Ga7AlBi8 (P-4m2)

This crystal was modelled from Ga7AlN8 (P-4m2; itself made from GaN by substitution) by replacing N by As, then replacing As by Bi.

How was it computed?
PBEsol: plane-wave DFT (our DFT code), gave the structure
PET-OMat-S: machine-learned potential, relaxed for itself

Computing times, on virtual CPUs of a shared Intel Xeon (Granite Rapids) server
Method | k-points | One run
PBEsol (our DFT code) | 7×7×1 | 4.1 min on 1 CPU
rSCAN (VASP) | 7×7×1 | not given
PET-OMat-S | n/a | under 1 s on 1 CPU
One run is the wall time to compute the 16-atom cell from scratch, at fixed geometry with those k-points, plus any analysis of its bands, orbitals and charges, which differs between methods.

The density of states is a broadened average over interpolated bands, and can be 20% or more from the value at the Fermi level itself. The orbitals' densities at the program's own Fermi level add up to more than the PBEsol density of states. Two such values in three are over 10% too low, and some by half.

Where are the atoms?
data_Ga7AlBi8
_symmetry_space_group_name_H-M 'P-4m2'
_symmetry_Int_Tables_number 115
_cell_length_a 4.486
_cell_length_b 4.486
_cell_length_c 25.276
_cell_angle_alpha 90
_cell_angle_beta 90
_cell_angle_gamma 90
loop_
_atom_site_label
_atom_site_fract_x
_atom_site_fract_y
_atom_site_fract_z
Bi1 0.5 0 0.1873
Bi2 0 0.5 0.0624
Bi3 0 0.5 0.3121
Bi4 0.5 0 0.4371
Al1 0 0 0.5
Ga1 0 0 0.2497
Ga2 0.5 0.5 0.1249
Ga3 0 0 0
Ga4 0.5 0.5 0.3745

What does the calculation predict?
Formation energy (eV/atom): PBEsol gives 0.064, PET-OMat-S gives 0.051
Volume per atom (Å³): PBEsol gives 31.79, PET-OMat-S gives 33.85
Bulk modulus (GPa): PET-OMat-S gives 36
Density of states within 0.4 eV of E_F (states/eV per atom): PBEsol gives 0.11
Highest phonon at Γ (cm⁻¹): PBEsol gives 291, PET-OMat-S gives 279

It has no band gap in PBEsol.

What is known of its stability?
At 0 K, PBEsol finds no imaginary vibration at the zone centre. In PBEsol it is unstable against its elements.